Relaxed structures: Sc4SiTe3

In Sc4SiTe3, one Si atom in 4 was replaced by Ni or Sb. All runs used one cell of 32 atoms, in which the atoms and the lattice relaxed.

Sc4SiTe3 (I4/mmm), relaxed in HSE06:
{"group": "I4/mmm", "cell": {"a": 5.741, "c": 11.696}, "sites": [["Sc", "4c", 0, 0.5, 0], ["Sc", "4e", 0, 0, 0.2227], ["Si", "2a", 0, 0, 0], ["Te", "2b", 0, 0, 0.5], ["Te", "4d", 0, 0.5, 0.25]]}

Sc4SiTe3 (I4/mmm), relaxed in HISS:
{"group": "I4/mmm", "cell": {"a": 5.735, "c": 11.724}, "sites": [["Sc", "4c", 0, 0.5, 0], ["Sc", "4e", 0, 0, 0.221], ["Si", "2a", 0, 0, 0], ["Te", "2b", 0, 0, 0.5], ["Te", "4d", 0, 0.5, 0.25]]}

Ni substituting for Si in Sc4SiTe3 (I4/mmm), 1 in 4, relaxed in r2SCAN:
{"group": "I4/mmm", "cell": {"a": 8.151, "c": 23.535}, "sites": [["Ni", "2a", 0, 0, 0], ["Sc", "4e", 0, 0, 0.0929], ["Sc", "4e", 0, 0, 0.3878], ["Sc", "8f", 0.25, 0.25, 0.25], ["Sc", "8g", 0, 0.5, 0.1383], ["Sc", "8h", 0.2498, 0.2498, 0], ["Si", "2b", 0, 0, 0.5], ["Si", "4d", 0, 0.5, 0.25], ["Te", "4c", 0, 0.5, 0], ["Te", "4e", 0, 0, 0.2535], ["Te", "16m", 0.2473, 0.2473, 0.1254]]}

Ni substituting for Si in Sc4SiTe3 (I4/mmm), 1 in 4, relaxed in PBEsol:
{"group": "I4/mmm", "cell": {"a": 8.05, "c": 23.051}, "sites": [["Ni", "2a", 0, 0, 0], ["Sc", "4e", 0, 0, 0.0969], ["Sc", "4e", 0, 0, 0.3856], ["Sc", "8f", 0.25, 0.25, 0.25], ["Sc", "8g", 0, 0.5, 0.1359], ["Sc", "8h", 0.2485, 0.2485, 0.5], ["Si", "2b", 0, 0, 0.5], ["Si", "4d", 0, 0.5, 0.25], ["Te", "4c", 0, 0.5, 0], ["Te", "4e", 0, 0, 0.2497], ["Te", "16m", 0.2479, 0.2479, 0.1255]]}

Ni substituting for Si in Sc4SiTe3 (I4/mmm), 1 in 4, relaxed in HSE06:
{"group": "I4/mmm", "cell": {"a": 8.115, "c": 23.465}, "sites": [["Ni", "2a", 0, 0, 0], ["Sc", "4e", 0, 0, 0.092], ["Sc", "4e", 0, 0, 0.3875], ["Sc", "8f", 0.25, 0.25, 0.25], ["Sc", "8g", 0, 0.5, 0.1383], ["Sc", "8h", 0.2487, 0.2487, 0.5], ["Si", "2b", 0, 0, 0.5], ["Si", "4d", 0, 0.5, 0.25], ["Te", "4c", 0, 0.5, 0], ["Te", "4e", 0, 0, 0.2541], ["Te", "16m", 0.247, 0.247, 0.1255]]}

Ni substituting for Si in Sc4SiTe3 (I4/mmm), 1 in 4, relaxed in HISS:
{"group": "I4/mmm", "cell": {"a": 8.108, "c": 23.541}, "sites": [["Ni", "2a", 0, 0, 0], ["Sc", "4e", 0, 0, 0.0905], ["Sc", "4e", 0, 0, 0.3881], ["Sc", "8f", 0.25, 0.25, 0.25], ["Sc", "8g", 0, 0.5, 0.1392], ["Sc", "8h", 0.248, 0.248, 0.5], ["Si", "2b", 0, 0, 0.5], ["Si", "4d", 0, 0.5, 0.25], ["Te", "4c", 0, 0.5, 0], ["Te", "4e", 0, 0, 0.2558], ["Te", "16m", 0.2466, 0.2466, 0.1254]]}

Sb substituting for Si in Sc4SiTe3 (I4/mmm), 1 in 4, relaxed in r2SCAN:
{"group": "I4/mmm", "cell": {"a": 8.202, "c": 23.49}, "sites": [["Sb", "2a", 0, 0, 0], ["Sc", "4e", 0, 0, 0.12], ["Sc", "4e", 0, 0, 0.3885], ["Sc", "8f", 0.25, 0.25, 0.25], ["Sc", "8g", 0, 0.5, 0.1386], ["Sc", "8h", 0.2322, 0.2322, 0.5], ["Si", "2b", 0, 0, 0.5], ["Si", "4d", 0, 0.5, 0.25], ["Te", "4c", 0, 0.5, 0], ["Te", "4e", 0, 0, 0.2518], ["Te", "16m", 0.2498, 0.2498, 0.3749]]}

Sb substituting for Si in Sc4SiTe3 (I4/mmm), 1 in 4, relaxed in PBEsol:
{"group": "I4/mmm", "cell": {"a": 8.097, "c": 23.079}, "sites": [["Sb", "2a", 0, 0, 0], ["Sc", "4e", 0, 0, 0.122], ["Sc", "4e", 0, 0, 0.3866], ["Sc", "8f", 0.25, 0.25, 0.25], ["Sc", "8g", 0, 0.5, 0.1367], ["Sc", "8h", 0.2335, 0.2335, 0.5], ["Si", "2b", 0, 0, 0.5], ["Si", "4d", 0, 0.5, 0.25], ["Te", "4c", 0, 0.5, 0], ["Te", "4e", 0, 0, 0.2528], ["Te", "16m", 0.2499, 0.2499, 0.375]]}

Sb substituting for Si in Sc4SiTe3 (I4/mmm), 1 in 4, relaxed in HSE06:
{"group": "I4/mmm", "cell": {"a": 8.163, "c": 23.398}, "sites": [["Sb", "2a", 0, 0, 0], ["Sc", "4e", 0, 0, 0.12], ["Sc", "4e", 0, 0, 0.389], ["Sc", "8f", 0.25, 0.25, 0.25], ["Sc", "8g", 0, 0.5, 0.1387], ["Sc", "8h", 0.2311, 0.2311, 0.5], ["Si", "2b", 0, 0, 0.5], ["Si", "4d", 0, 0.5, 0.25], ["Te", "4c", 0, 0.5, 0], ["Te", "4e", 0, 0, 0.2521], ["Te", "16m", 0.2499, 0.2499, 0.375]]}

Sb substituting for Si in Sc4SiTe3 (I4/mmm), 1 in 4, relaxed in HISS:
{"group": "I4/mmm", "cell": {"a": 8.156, "c": 23.448}, "sites": [["Sb", "2a", 0, 0, 0], ["Sc", "4e", 0, 0, 0.1193], ["Sc", "4e", 0, 0, 0.3902], ["Sc", "8f", 0.25, 0.25, 0.25], ["Sc", "8g", 0, 0.5, 0.1394], ["Sc", "8h", 0.2303, 0.2303, 0.5], ["Si", "2b", 0, 0, 0.5], ["Si", "4d", 0, 0.5, 0.25], ["Te", "4c", 0, 0.5, 0], ["Te", "4e", 0, 0, 0.2517], ["Te", "16m", 0.2499, 0.2499, 0.3749]]}
